Relaxed structures: CoSe2

Films of CoSe2 were cut with (001) or (100) faces. Each has the bulk's composition, and bare surfaces. The in-plane lattice was held at the bulk's, and all atoms relaxed.

The (001) surface of CoSe2 (C2/m), 8.0 Å film, relaxed in r2SCAN:
15
Lattice="3.5412 0 0 -1.7706 8.9188 0 0 0 20.0305" pbc="T T F"
Se 0 3.926 6.476
Se 1.771 0.825 6.667
Co 0 5.964 7.612
Co 1.771 2.841 7.758
Se 0 8.177 8.511
Se 1.771 5.13 8.646
Se 0 2.155 9.091
Co 1.771 8.898 10.015
Se 1.771 6.722 10.939
Se 0 3.748 11.384
Se 1.771 0.701 11.519
Co 0 6.036 12.272
Co 1.771 2.914 12.419
Se 0 8.053 13.364
Se 1.771 4.951 13.555

The (001) surface of CoSe2 (C2/m), 8.0 Å film, relaxed in PBEsol:
15
Lattice="3.5239 0 0 -1.762 8.8277 0 0 0 20.0305" pbc="T T F"
Se 0 3.916 6.559
Se 1.762 0.845 6.688
Co 0 5.934 7.681
Co 1.762 2.81 7.785
Se 0 8.081 8.561
Se 1.762 5.078 8.688
Se 0 2.123 9.086
Co 1.762 8.807 10.015
Se 1.762 6.664 10.944
Se 0 3.709 11.343
Se 1.762 0.706 11.469
Co 0 5.977 12.246
Co 1.762 2.853 12.35
Se 0 7.942 13.343
Se 1.762 4.871 13.471

The (100) surface of CoSe2 (C2/m), 8.8 Å film, relaxed in r2SCAN:
9
Lattice="3.5412 0 0 0 4.8817 0 0 0 20.6415" pbc="T T F"
Se 1.771 1.326 6.562
Co 0 2.464 7.571
Se 1.771 3.929 8.078
Se 0 1.44 9.577
Co 1.771 0.039 10.321
Se 0 3.519 11.065
Se 1.771 1.03 12.564
Co 0 2.495 13.071
Se 1.771 3.633 14.08

The (100) surface of CoSe2 (C2/m), 8.8 Å film, relaxed in PBEsol:
9
Lattice="3.5239 0 0 0 4.777 0 0 0 20.6415" pbc="T T F"
Se 1.762 1.311 6.594
Co 0 2.425 7.593
Se 1.762 3.847 8.104
Se 0 1.392 9.574
Co 1.762 0.038 10.321
Se 0 3.46 11.067
Se 1.762 1.006 12.538
Co 0 2.427 13.049
Se 1.762 3.541 14.047
